Computed properties of Sc3As2Te (P-3m1)

Sc3As2Te was modelled from Sc3As2S (P-3m1) by replacing S by Te.

We optimised the atoms and lattice with plane-wave r2SCAN in VASP, keeping the symmetry. We then ran the hybrid HSE06 (VASP) on the result. For comparison we relaxed it with PBEsol (VASP) and the machine-learned potential PET-MAD-S 1.6.

Computing times, on virtual CPUs of a shared Intel Xeon server
Method | k-points | One run
r2SCAN (VASP) | 11×11×4 | not given
r2SCAN (GPAW) | 11×11×4 | 14 min on 2 CPUs
PBEsol (VASP) | 11×11×4 | not given
LAK (VASP) | 11×11×4 | not given
MS1 (VASP) | 11×11×4 | not given
HSE06 (VASP) | 10×10×4 | not given
HSE12s (VASP) | 10×10×4 | not given
PET-MAD-S 1.6 | n/a | under 1 s on 1 CPU
One run is the wall time to compute the 6-atom cell from scratch, at fixed geometry with those k-points, plus any analysis of its bands, orbitals and charges, which differs between methods. HSE06 (VASP) takes its exact exchange from every second k-point along each axis.

HSE06 tends to make a metal's bands too wide and its moments too large, so a GGA is often nearer to measurement. The density of states is a broadened average over interpolated bands, and can be 20% or more from the value at the Fermi level itself.

The crystal is trigonal (P-3m1). Its primitive cell in fractional coordinates:
a, b, c = 3.957, 3.957, 9.815 Å; α, β, γ = 90°, 90°, 120°
Te 0 0 0.5
Sc 0 0 0
Sc 0.3333 0.6667 0.3022
Sc 0.6667 0.3333 0.6978
As 0.3333 0.6667 0.8411
As 0.6667 0.3333 0.1589

Property | r2SCAN | HSE06 | PBEsol | PET-MAD-S 1.6
Formation energy (eV/atom) | −1.567 | n/a | −1.390 | −1.551
Volume per atom (Å³) | 22.18 | n/a | 21.37 | 22.15
Bulk modulus (GPa) | 82 | n/a | 84 | 76
Density of states at E_F (states/eV per atom) | 0.28 | 0.22 | 0.27 | n/a
Shear modulus (GPa) | 55 | n/a | 54 | 49
Debye temperature from elasticity (K) | 385 | n/a | 378 | 364
Highest phonon at Γ (cm⁻¹) | n/a | n/a | 261 | 240

It has no band gap in r2SCAN, and the states at the Fermi level are mainly Sc d. It has none in HSE06 or HSE12s either.

At 0 K, PBEsol finds no imaginary vibration at the zone centre.